Relaxed structures: CrN

Films of CrN were cut with (100), (110) or (101) faces. Each has the bulk's composition, and bare surfaces. The in-plane lattice was held at the bulk's, and all atoms relaxed.

CrN (I4/m), relaxed in PBEsol:
{"group": "I4/m", "cell": {"a": 7.491, "c": 3.067}, "sites": [["Cr", "8h", 0.1338, 0.3164, 0], ["N", "8h", 0.0986, 0.7499, 0]]}

CrN (I4/m), relaxed in r2SCAN:
{"group": "I4/m", "cell": {"a": 7.518, "c": 3.104}, "sites": [["Cr", "8h", 0.134, 0.3155, 0], ["N", "8h", 0.0991, 0.7468, 0]]}

The (100) surface of CrN (I4/m), 11.2 Å film, spin-polarized, relaxed in PBEsol:
24
Lattice="7.4908 0 0 0 3.0671 0 0 0 22.7582" pbc="T T F"
N 2.084 0 6.543
Cr 5.161 0 6.879
Cr 2.779 1.534 7.171
N 6.849 0 7.631
N 4.533 1.534 7.622
Cr 1.071 0 8.135
Cr 6.222 1.534 8.524
N 1.929 1.534 8.779
N 5.65 1.534 10.248
Cr 1.369 1.534 10.5
Cr 6.496 0 10.9
N 0.742 0 11.397
N 3.003 1.534 11.361
Cr 4.74 1.534 11.858
Cr 2.377 0 12.258
N 5.586 0 12.51
N 1.817 0 13.979
Cr 5.014 0 14.234
Cr 2.674 1.534 14.623
N 6.704 0 15.136
N 4.388 1.534 15.128
Cr 0.967 0 15.587
Cr 6.075 1.534 15.88
N 1.662 1.534 16.215

The (110) surface of CrN (I4/m), 15.9 Å film, relaxed in PBEsol:
24
Lattice="5.5143 0.0002 0 -0.8531 2.9461 0 0 0 27.2847" pbc="T T F"
N 2.694 2.377 6.552
Cr 2.359 0.683 6.971
N 0.719 0.208 7.55
Cr 3.687 2.664 8.093
Cr 0.487 1.738 8.664
N 4.29 1.242 9.153
Cr 2.759 0.799 10.018
N 1.32 1.979 10.235
N 3.331 0.964 11.78
Cr 1.879 2.141 11.986
N 0.353 1.699 12.856
Cr 4.158 1.204 13.373
Cr 0.929 0.269 13.912
N 3.881 2.72 14.428
Cr 2.356 2.279 15.299
N 1.757 0.509 15.504
N 2.915 2.441 17.05
Cr 2.329 0.674 17.266
N 0.798 0.231 18.132
Cr 3.747 2.682 18.621
Cr 0.548 1.755 19.191
N 4.369 1.265 19.734
Cr 2.729 0.79 20.314
N 1.541 2.043 20.732

The (110) surface of CrN (I4/m), 15.9 Å film, relaxed in r2SCAN:
24
Lattice="5.5384 -0.0118 0 -0.8632 2.9811 0 0 0 27.2847" pbc="T T F"
N 2.69 2.395 6.526
Cr 2.367 0.685 6.926
N 0.735 0.213 7.545
Cr 3.695 2.685 8.062
Cr 0.481 1.755 8.644
N 4.298 1.245 9.122
Cr 2.778 0.804 10.011
N 1.344 2.005 10.204
N 3.329 0.964 11.786
Cr 1.879 2.16 11.972
N 0.368 1.722 12.874
Cr 4.18 1.21 13.367
Cr 0.927 0.268 13.917
N 3.876 2.738 14.41
Cr 2.364 2.3 15.313
N 1.778 0.515 15.499
N 2.899 2.455 17.08
Cr 2.329 0.674 17.274
N 0.809 0.234 18.162
Cr 3.762 2.705 18.64
Cr 0.549 1.774 19.222
N 4.372 1.266 19.74
Cr 2.74 0.793 20.359
N 1.553 2.065 20.759

The (101) surface of CrN (I4/m), 8.5 Å film, spin-polarized, relaxed in PBEsol:
24
Lattice="5.5143 0.0001 0 -0.4265 5.4978 0 0 0 20.4736" pbc="T T F"
N 2.688 1.381 6.535
Cr 3.709 2.825 6.714
N -0.047 2.692 7.088
Cr 1.949 5.21 7.128
N 3.476 4.42 7.659
Cr 1.38 1.918 7.765
N 0.856 0.163 8.105
Cr 5.178 4.05 8.334
Cr 2.894 3.788 9.335
N 2.023 2.217 9.502
Cr 1.5 0.472 9.838
N 4.589 3.41 9.988
N 2.6 5.246 10.485
Cr 0.601 2.686 10.635
N 0.079 0.942 10.971
Cr 4.295 4.868 11.139
Cr 2.011 4.606 12.14
N 1.246 2.996 12.369
Cr 0.721 1.24 12.709
N 3.713 4.236 12.815
Cr 5.241 3.446 13.346
N 2.148 0.466 13.386
Cr 3.906 0.333 13.76
N 4.928 1.777 13.938
